Crystal record: K2InBr4Cl (I4mm)

K2InBr4Cl was derived from Cs2InCl5 (I4mm) by replacing 80% of the Cl by Br in an ordered pattern, then replacing Cs by K.

VASP relaxed the cell in r2SCAN, with PBE PAW potentials (Cl, K_sv, Br, In_d), a 450 eV cutoff, Gaussian smearing of 0.02 eV. A copy was also relaxed with the hybrid HSE06 (VASP) and PBEsol (Quantum ESPRESSO).

Computing times, on virtual CPUs of a shared Intel Xeon server
Method | k-points | One run
r2SCAN (VASP) | 5×5×5 | not given
r2SCAN (GPAW) | 5×5×5 | 7.7 min on 8 CPUs
PBEsol (Quantum ESPRESSO) | 5×5×5 | not given
MVS (VASP) | 5×5×5 | not given
HSE06 (VASP) | 3×3×3 | not given
CAM-B3LYP (VASP) | 3×3×3 | not given
One run is the wall time to compute the 8-atom cell from scratch, at fixed geometry with those k-points, plus any analysis of its bands, orbitals and charges, which differs between methods. Semilocal runs correct the energies, forces and stresses of HSE06 (VASP) for a coarse k-mesh, and a single run's time leaves them out.

A machine-learned potential finds that this structure, once disturbed, distorts and gains at least 22 meV per atom. The formation energy's elemental references include the Br2 molecule.

data_K2InBr4Cl
_symmetry_space_group_name_H-M 'I4mm'
_symmetry_Int_Tables_number 107
_cell_length_a 7.872
_cell_length_b 7.872
_cell_length_c 9.264
_cell_angle_alpha 90
_cell_angle_beta 90
_cell_angle_gamma 90
loop_
_atom_site_label
_atom_site_fract_x
_atom_site_fract_y
_atom_site_fract_z
Cl1 0 0 0.0454
Br1 0.2673 0.2673 0.2352
In1 0 0 0.7889
K1 0 0.5 0.4987

Property | r2SCAN | HSE06 | PBEsol
Band gap (eV) | 3.19 | 3.94 | 2.60
Formation energy (eV/atom) | −1.630 | −1.495 | −1.447
Volume per atom (Å³) | 35.87 | 37.24 | 34.77
Harmonic-mean electron mass (m_e) | 0.522 | n/a | n/a

In r2SCAN the gap is direct; the valence edge is mainly Br p; the conduction edge is mainly In s and Br p. CAM-B3LYP typically makes a semiconductor's gap 2.5 eV too wide. The hybrid CAM-B3LYP in the program VASP disagrees on the band gap, giving 6.47 eV.

At 0 K, the machine-learned potential PET-OMat-S finds it unstable, with imaginary vibration at the zone centre (down to 29i cm⁻¹).